Crystal record: Mn2CdZn (P4/mmm)

Mn2CdZn was modelled from Mn2AuZn (P4/mmm; itself made from MnZn by substitution) by replacing Au by Cd.

How was it computed?
We optimised the atoms and lattice with plane-wave PBE in GPAW, keeping the symmetry. For comparison we relaxed it with the machine-learned potential PET-OMat-S.

Computing times, on virtual CPUs of a shared server
Method | k-points | One run
PBE (GPAW) | 12×12×6 | 3.2 min on 2 CPUs
revTPSS (VASP) | 12×12×6 | not given
PET-OMat-S | n/a | under 1 s on 1 CPU
One run is the wall time to compute the 4-atom cell from scratch, at fixed geometry with those k-points, plus any analysis of its bands, orbitals and charges, which differs between methods.

The cell's proportions changed by 36% as it relaxed. The density of states is a broadened average over interpolated bands, and can be 20% or more from the value at the Fermi level itself. The formation energy's elemental references include antiferromagnetic fcc Mn. The Fermi velocity is from interpolated bands, which at times puts it 10 to 20% too low. Bulk Mn2CdZn was computed with parallel spins. At its relaxed geometry under PBE, the lower of two antiparallel starts ends within 15 meV per magnetic atom, so the true order is left open.

Where are the atoms?
data_Mn2CdZn
_symmetry_space_group_name_H-M 'P4/mmm'
_symmetry_Int_Tables_number 123
_cell_length_a 2.866
_cell_length_b 2.866
_cell_length_c 7.5
_cell_angle_alpha 90
_cell_angle_beta 90
_cell_angle_gamma 90
loop_
_atom_site_label
_atom_site_fract_x
_atom_site_fract_y
_atom_site_fract_z
Mn1 0 0 0.2744
Zn1 0.5 0.5 0.5
Cd1 0.5 0.5 0

What does the calculation predict?
Formation energy (eV/atom): PBE gives 0.200, PET-OMat-S gives 0.164
Spin moment per atom (μB): PBE gives 1.61
Volume per atom (Å³): PBE gives 15.41, PET-OMat-S gives 15.50
Bulk modulus (GPa): PET-OMat-S gives 79
Density of states at E_F (states/eV per atom): PBE gives 0.81
Mean Fermi velocity (10⁵ m/s): PBE gives 3.3

It has no band gap in PBE, and the states at the Fermi level are mainly Mn d.

What is known of its stability?
At 0 K, PET-OMat-S finds no imaginary vibration in a supercell of 64 atoms. In PBE it is unstable against its elements.